Hexagonal Ni3SnBi from first principles

Ni3SnBi was modelled from Ni3InBi (P-6m2; itself made from Ni3InSb by substitution) by replacing In by Sn.

Method
PBE: plane-wave DFT (GPAW), gave the structure
MACE-MPA-0: machine-learned potential, relaxed for itself

Computing times, on virtual CPUs of a shared server
Method | k-points | One run
PBE (GPAW) | 9×9×7 | 95 s on 2 CPUs
r2SCAN+rVV10 (VASP) | 9×9×7 | not given
MACE-MPA-0 | n/a | under 1 s on 1 CPU
One run is the wall time to compute the 5-atom cell from scratch, at fixed geometry with those k-points, plus any analysis of its bands, orbitals and charges, which differs between methods.

The density of states is a broadened average over interpolated bands, and can be 20% or more from the value at the Fermi level itself. The properties listed below are for a state with no moment on Ni.

Structure
Hexagonal, P-6m2 (No. 187), with a = 4.313 Å, c = 5.187 Å
Ni 2g (0, 0, 0.243), 1f (2/3, 1/3, 1/2)
Sn 1e (2/3, 1/3, 0)
Bi 1d (1/3, 2/3, 1/2)

Properties
Property | Method and value
Formation energy (eV/atom) | PBE gives 0.018, MACE-MPA-0 gives 0.006
Volume per atom (Å³) | PBE gives 16.71, MACE-MPA-0 gives 16.83
Bulk modulus (GPa) | MACE-MPA-0 gives 106
Density of states at E_F (states/eV per atom) | PBE gives 0.61
Highest phonon at Γ (cm⁻¹) | MACE-MPA-0 gives 227

It has no band gap in PBE, and the states at the Fermi level are mainly Ni d.

Stability
At 0 K, local-orbital LDA in the program SIESTA finds no imaginary vibration at the zone centre.